Relaxed structures: TaPd3

In TaPd3, one Ta atom in 9 was replaced by Ag, Cd or Pb. All runs used one cell of 36 atoms, in which the atoms and the lattice relaxed.

Ag substituting for Ta in TaPd3 (I4/mmm), 1 in 9, relaxed in r2SCAN:
{"group": "I4/mmm", "cell": {"a": 11.737, "c": 7.96}, "sites": [["Ag", "2a", 0, 0, 0], ["Pd", "2b", 0, 0, 0.5], ["Pd", "4d", 0, 0.5, 0.25], ["Pd", "8h", 0.1697, 0.1697, 0], ["Pd", "8j", 0, 0.3351, 0.5], ["Pd", "16k", 0.1663, 0.3337, 0.25], ["Pd", "16n", 0, 0.1679, 0.2563], ["Ta", "8h", 0.1678, 0.1678, 0.5], ["Ta", "8i", 0, 0.3321, 0]]}

Ag substituting for Ta in TaPd3 (I4/mmm), 1 in 9, relaxed in PBEsol:
{"group": "I4/mmm", "cell": {"a": 11.67, "c": 7.907}, "sites": [["Ag", "2a", 0, 0, 0], ["Pd", "2b", 0, 0, 0.5], ["Pd", "4d", 0, 0.5, 0.25], ["Pd", "8h", 0.1696, 0.1696, 0], ["Pd", "8j", 0, 0.3346, 0.5], ["Pd", "16k", 0.1663, 0.3337, 0.25], ["Pd", "16n", 0, 0.1676, 0.2553], ["Ta", "8h", 0.1676, 0.1676, 0.5], ["Ta", "8i", 0, 0.3319, 0]]}

Cd substituting for Ta in TaPd3 (I4/mmm), 1 in 9, relaxed in r2SCAN:
{"group": "I4/mmm", "cell": {"a": 11.74, "c": 7.974}, "sites": [["Cd", "2a", 0, 0, 0], ["Pd", "2b", 0, 0, 0.5], ["Pd", "4d", 0, 0.5, 0.25], ["Pd", "8h", 0.1701, 0.1701, 0], ["Pd", "8j", 0, 0.3355, 0.5], ["Pd", "16k", 0.1664, 0.3336, 0.25], ["Pd", "16n", 0, 0.1685, 0.2566], ["Ta", "8h", 0.1678, 0.1678, 0.5], ["Ta", "8i", 0, 0.332, 0]]}

Cd substituting for Ta in TaPd3 (I4/mmm), 1 in 9, relaxed in PBEsol:
{"group": "I4/mmm", "cell": {"a": 11.675, "c": 7.921}, "sites": [["Cd", "2a", 0, 0, 0], ["Pd", "2b", 0, 0, 0.5], ["Pd", "4d", 0, 0.5, 0.25], ["Pd", "8h", 0.1699, 0.1699, 0], ["Pd", "8j", 0, 0.3352, 0.5], ["Pd", "16k", 0.1664, 0.3336, 0.25], ["Pd", "16n", 0, 0.1684, 0.256], ["Ta", "8h", 0.1676, 0.1676, 0.5], ["Ta", "8i", 0, 0.3319, 0]]}

Pb substituting for Ta in TaPd3 (I4/mmm), 1 in 9, relaxed in r2SCAN:
{"group": "I4/mmm", "cell": {"a": 11.747, "c": 8.017}, "sites": [["Pb", "2a", 0, 0, 0], ["Pd", "2b", 0, 0, 0.5], ["Pd", "4d", 0, 0.5, 0.25], ["Pd", "8h", 0.1715, 0.1715, 0], ["Pd", "8j", 0, 0.3356, 0.5], ["Pd", "16k", 0.1662, 0.3338, 0.25], ["Pd", "16n", 0, 0.1692, 0.2575], ["Ta", "8h", 0.1678, 0.1678, 0.5], ["Ta", "8i", 0, 0.3334, 0]]}

Pb substituting for Ta in TaPd3 (I4/mmm), 1 in 9, relaxed in PBEsol:
{"group": "I4/mmm", "cell": {"a": 11.681, "c": 7.965}, "sites": [["Pb", "2a", 0, 0, 0], ["Pd", "2b", 0, 0, 0.5], ["Pd", "4d", 0, 0.5, 0.25], ["Pd", "8h", 0.1713, 0.1713, 0], ["Pd", "8j", 0, 0.3353, 0.5], ["Pd", "16k", 0.1662, 0.3338, 0.25], ["Pd", "16n", 0, 0.1691, 0.257], ["Ta", "8h", 0.1677, 0.1677, 0.5], ["Ta", "8i", 0, 0.3332, 0]]}
